Relaxed structures: AgCuO

In AgCuO, every Cu atom was replaced by Li, Na or Au. Each began in the structure of AgCuO, and the atoms and the lattice relaxed within its symmetry.

AgLiO (Cmme), relaxed in PBEsol (VASP):
{"group": "Cmme", "cell": {"a": 6.112, "b": 6.127, "c": 4.603}, "sites": [["Ag", "4e", 0.25, 0.25, 0], ["Li", "4d", 0, 0, 0.5], ["O", "4g", 0, 0.25, 0.7062]]}

AgNaO (P4/mmm), relaxed in PBEsol (VASP):
{"group": "P4/mmm", "cell": {"a": 3.372, "c": 4.056}, "sites": [["Ag", "1b", 0, 0, 0.5], ["Na", "1c", 0.5, 0.5, 0], ["O", "1a", 0, 0, 0]]}
